Relaxed structures: TiNbC

Films of TiNbC with (11-20) faces were cut to different thicknesses. Each has the bulk's composition, and bare surfaces. The in-plane lattice was held at the bulk's, and all atoms relaxed.

The (11-20) surface of TiNbC (P3m1), 4.6 Å film, relaxed in PBE (GPAW):
9
Lattice="4.939 0 0 0 5.3441 0 0 0 16.0848" pbc="T T F"
C 0.014 2.672 6.548
Ti 3.856 0.968 6.582
Nb 1.088 4.371 6.57
C 4.896 0.01 8.042
Nb 1.274 1.764 8.042
Ti 3.671 3.58 8.042
Ti 3.856 0.968 9.503
C 0.014 2.672 9.537
Nb 1.088 4.371 9.515

The (11-20) surface of TiNbC (P3m1), 6.2 Å film, relaxed in PBE (GPAW):
12
Lattice="4.939 0 0 0 5.3441 0 0 0 17.6273" pbc="T T F"
C 0.017 2.679 6.543
Nb 1.115 4.371 6.548
Ti 3.81 0.978 6.595
Nb 1.234 1.775 8.037
C 4.921 5.334 8.038
Ti 3.72 3.567 8.052
Ti 3.72 0.895 9.575
C 4.921 2.662 9.59
Nb 1.234 4.447 9.59
Ti 3.81 3.65 11.032
C 0.017 0.007 11.084
Nb 1.115 1.699 11.079

The (11-20) surface of TiNbC (P3m1), 7.7 Å film, relaxed in PBE (GPAW):
15
Lattice="4.939 0 0 0 5.3441 0 0 0 19.1697" pbc="T T F"
Nb 1.11 4.368 6.549
Ti 3.797 0.985 6.607
C 0.01 2.679 6.561
Nb 1.263 1.776 8.016
Ti 3.693 3.566 8.039
C 4.918 5.337 8.024
Ti 3.781 0.89 9.585
C 4.932 2.664 9.585
Nb 1.217 4.448 9.585
Ti 3.693 3.566 11.131
C 4.918 5.337 11.145
Nb 1.263 1.776 11.154
Ti 3.797 0.985 12.563
C 0.01 2.679 12.608
Nb 1.11 4.368 12.621
